Trigonal Nb3Cr2Mo4 from first principles

This crystal was derived from Nb3W2Mo4 (P-3m1) by replacing W by Cr.

How was it computed?
The geometry is from r2SCAN (our DFT code, 500 eV cutoff) under symmetry constraints. Values from the hybrid HSE06 (our DFT code), PBEsol (our DFT code) and the machine-learned potential MACE-MPA-0 follow a separate relaxation.

Computing times, on virtual CPUs of a shared AMD EPYC server
Method | k-points | One run
r2SCAN (our DFT code) | 8×8×4 | 36 s on 1 CPU
PBEsol (our DFT code) | 8×8×4 | 20 s on 1 CPU
SCAN (VASP) | 8×8×4 | not given
r2SCAN-L (VASP) | 8×8×4 | not given
HSE06 (our DFT code) | 8×8×4 | 40 s on 6 CPUs
MACE-MPA-0 | n/a | under 1 s on 1 CPU
One run is the wall time to compute the 9-atom cell from scratch, at fixed geometry with those k-points, plus any analysis of its bands, orbitals and charges, which differs between methods.

The properties listed below are for a state with no moment on Cr. HSE06 tends to make a metal's bands too wide and its moments too large, so a GGA is often nearer to measurement. The density of states is a broadened average over interpolated bands, and can be 20% or more from the value at the Fermi level itself.

Where are the atoms?
The crystal is trigonal, P-3m1 (No. 164), with a = 4.436 Å, c = 8.136 Å. Its sites are Nb 1a (0, 0, 0), 2d (1/3, 2/3, 0.441); Mo 2c (0, 0, 0.329), 2d (1/3, 2/3, 0.109); Cr 2d (2/3, 1/3, 0.216).

What does the calculation predict?
Property | r2SCAN | HSE06 | PBEsol | MACE-MPA-0
Formation energy (eV/atom) | 0.089 | 0.284 | 0.021 | 0.039
Volume per atom (Å³) | 15.40 | 15.17 | 15.08 | 15.63
Bulk modulus (GPa) | 231 | n/a | 239 | 266
Density of states at E_F (states/eV per atom) | 0.62 | 0.55 | 0.62 | n/a
Shear modulus (GPa) | 90 | n/a | 96 | 72
Debye temperature from elasticity (K) | 420 | n/a | 431 | 379
Highest phonon at Γ (cm⁻¹) | n/a | n/a | 266 | 260

It has no band gap in r2SCAN, and the states at the Fermi level are mainly Mo d, Cr d and Nb d. It has none in HSE06 either. With 11×11×5 k-points in place of 8×8×4, r2SCAN gives a density of states at E_F of 0.57 states/eV per atom.

What is known of its stability?
At 0 K, PBEsol finds no imaginary vibration at the zone centre. In r2SCAN it is unstable against its elements.